Relaxed structures: InGaNAs

In InGaNAs, every In atom was replaced by Al or Sb. Each began in the structure of InGaNAs, and the atoms and the lattice relaxed within its symmetry.

InGaNAs (Pm), relaxed in PBEsol (SIESTA):
{"group": "Pm", "cell": {"a": 6.538, "b": 3.734, "c": 12.738, "beta": 100.21}, "sites": [["As", "1a", 0.5401, 0, 0.6842], ["As", "1a", 0.8351, 0, 0.4314], ["As", "1b", 0.3011, 0.5, 0.4338], ["As", "1b", 0.5603, 0.5, 0.1661], ["Ga", "1a", 0.2342, 0, 0.7754], ["Ga", "1a", 0.514, 0, 0.4907], ["Ga", "1a", 0.782, 0, 0.2283], ["Ga", "1b", 0.4908, 0.5, 0.9699], ["In", "1a", 0.9864, 0, 0.9937], ["In", "1b", 0.0241, 0.5, 0.5545], ["In", "1b", 0.1999, 0.5, 0.2278], ["In", "1b", 0.7843, 0.5, 0.772], ["N", "1a", 0.0383, 0, 0.1696], ["N", "1a", 0.3189, 0, 0.931], ["N", "1b", 0.0943, 0.5, 0.7282], ["N", "1b", 0.7964, 0.5, 0.9434]]}

AlGaNAs (Pm), relaxed in PBEsol (SIESTA):
{"group": "Pm", "cell": {"a": 6.485, "b": 3.54, "c": 11.764, "beta": 100.04}, "sites": [["Al", "1a", 0.0075, 0, 0.9942], ["Al", "1b", 0.0102, 0.5, 0.5469], ["Al", "1b", 0.1898, 0.5, 0.2173], ["Al", "1b", 0.818, 0.5, 0.7869], ["As", "1a", 0.5716, 0, 0.7093], ["As", "1a", 0.8276, 0, 0.4374], ["As", "1b", 0.2769, 0.5, 0.4288], ["As", "1b", 0.5538, 0.5, 0.1721], ["Ga", "1a", 0.2175, 0, 0.7612], ["Ga", "1a", 0.5044, 0, 0.4995], ["Ga", "1a", 0.7979, 0, 0.2261], ["Ga", "1b", 0.4272, 0.5, 0.9692], ["N", "1a", 0.0657, 0, 0.164], ["N", "1a", 0.2754, 0, 0.9304], ["N", "1b", 0.0604, 0.5, 0.7096], ["N", "1b", 0.8962, 0.5, 0.9469]]}

SbGaNAs (Pm), unstable to distortion according to a learned potential, relaxed in PBEsol (SIESTA):
{"group": "Pm", "cell": {"a": 6.914, "b": 3.223, "c": 14.083, "beta": 96.79}, "sites": [["As", "1a", 0.7012, 0, 0.6884], ["As", "1a", 0.7955, 0, 0.3832], ["As", "1b", 0.3331, 0.5, 0.4463], ["As", "1b", 0.3687, 0.5, 0.1313], ["Ga", "1a", 0.3829, 0, 0.7561], ["Ga", "1a", 0.5821, 0, 0.5153], ["Ga", "1a", 0.6159, 0, 0.2184], ["Ga", "1b", 0.4626, 0.5, 0.9547], ["N", "1a", 0.3676, 0, 0.8917], ["N", "1a", 0.8754, 0, 0.1686], ["N", "1b", 0.224, 0.5, 0.7133], ["N", "1b", 0.7445, 0.5, 0.9747], ["Sb", "1a", 0.9241, 0, 0.0196], ["Sb", "1b", 0.004, 0.5, 0.8145], ["Sb", "1b", 0.0498, 0.5, 0.2558], ["Sb", "1b", 0.0687, 0.5, 0.568]]}
